Relaxed structures: Y2ScGa2

In Y2ScGa2, one Y atom in 12 was replaced by Gd, Er or Lu. All runs used one cell of 30 atoms, in which the atoms and the lattice relaxed.

Y2ScGa2 (P4/mbm), relaxed in PBEsol:
{"group": "P4/mbm", "cell": {"a": 7.393, "c": 4.213}, "sites": [["Ga", "4h", 0.123, 0.377, 0.5], ["Sc", "2b", 0, 0, 0.5], ["Y", "4g", 0.1757, 0.6757, 0]]}

Gd substituting for Y in Y2ScGa2 (P4/mbm), 1 in 12, spin-polarized, relaxed in PBEsol:
{"group": "Amm2", "cell": {"a": 12.658, "b": 10.448, "c": 10.464}, "sites": [["Ga", "2b", 0.5, 0, 0.1231], ["Ga", "2b", 0.5, 0, 0.877], ["Ga", "4c", 0.1669, 0, 0.1233], ["Ga", "4c", 0.167, 0, 0.8777], ["Ga", "4e", 0.5, 0.123, 0.4999], ["Ga", "8f", 0.1673, 0.1231, 0.4996], ["Gd", "2a", 0, 0, 0.6753], ["Sc", "4e", 0.5, 0.25, 0.2499], ["Sc", "8f", 0.1665, 0.2497, 0.7501], ["Y", "2a", 0, 0, 0.3238], ["Y", "4c", 0.3335, 0, 0.3243], ["Y", "4c", 0.3336, 0, 0.6756], ["Y", "4d", 0, 0.1755, 0.0003], ["Y", "8f", 0.3336, 0.1756, 0.0001]]}

Gd substituting for Y in Y2ScGa2 (P4/mbm), 1 in 12, spin-polarized, relaxed in r2SCAN:
{"group": "Amm2", "cell": {"a": 12.747, "b": 10.588, "c": 10.613}, "sites": [["Ga", "2b", 0.5, 0, 0.1221], ["Ga", "2b", 0.5, 0, 0.8779], ["Ga", "4c", 0.1668, 0, 0.1224], ["Ga", "4c", 0.1672, 0, 0.8788], ["Ga", "4e", 0.5, 0.1221, 0.4999], ["Ga", "8f", 0.1673, 0.1222, 0.4994], ["Gd", "2a", 0, 0, 0.6761], ["Sc", "4e", 0.5, 0.2499, 0.7499], ["Sc", "8f", 0.1669, 0.2497, 0.7501], ["Y", "2a", 0, 0, 0.3232], ["Y", "4c", 0.3335, 0, 0.3237], ["Y", "4c", 0.3337, 0, 0.6762], ["Y", "4d", 0, 0.1758, 0.0002], ["Y", "8f", 0.3337, 0.176, 0.0001]]}

Lu substituting for Y in Y2ScGa2 (P4/mbm), 1 in 12, relaxed in PBEsol:
{"group": "Amm2", "cell": {"a": 12.612, "b": 10.453, "c": 10.431}, "sites": [["Ga", "2b", 0.5, 0, 0.1231], ["Ga", "2b", 0.5, 0, 0.8773], ["Ga", "4c", 0.1653, 0, 0.8753], ["Ga", "4c", 0.1658, 0, 0.1226], ["Ga", "4e", 0.5, 0.1231, 0.5], ["Ga", "8f", 0.1656, 0.1226, 0.5011], ["Lu", "2a", 0, 0, 0.6755], ["Sc", "4e", 0.5, 0.2498, 0.2503], ["Sc", "8f", 0.1649, 0.2491, 0.7496], ["Y", "2a", 0, 0, 0.3256], ["Y", "4c", 0.3325, 0, 0.3243], ["Y", "4c", 0.3334, 0, 0.6758], ["Y", "4d", 0, 0.176, 0.9995], ["Y", "8f", 0.3325, 0.1758, 0]]}

Lu substituting for Y in Y2ScGa2 (P4/mbm), 1 in 12, relaxed in r2SCAN:
{"group": "Amm2", "cell": {"a": 12.691, "b": 10.595, "c": 10.576}, "sites": [["Ga", "2b", 0.5, 0, 0.1222], ["Ga", "2b", 0.5, 0, 0.8783], ["Ga", "4c", 0.1652, 0, 0.8762], ["Ga", "4c", 0.1657, 0, 0.1215], ["Ga", "4e", 0.5, 0.1221, 0.4999], ["Ga", "8f", 0.1654, 0.1216, 0.5012], ["Lu", "2a", 0, 0, 0.6761], ["Sc", "4e", 0.5, 0.2498, 0.2503], ["Sc", "8f", 0.1651, 0.249, 0.7496], ["Y", "2a", 0, 0, 0.325], ["Y", "4c", 0.3326, 0, 0.3238], ["Y", "4c", 0.3334, 0, 0.6763], ["Y", "4d", 0, 0.1765, 0.9995], ["Y", "8f", 0.3326, 0.1763, 0]]}
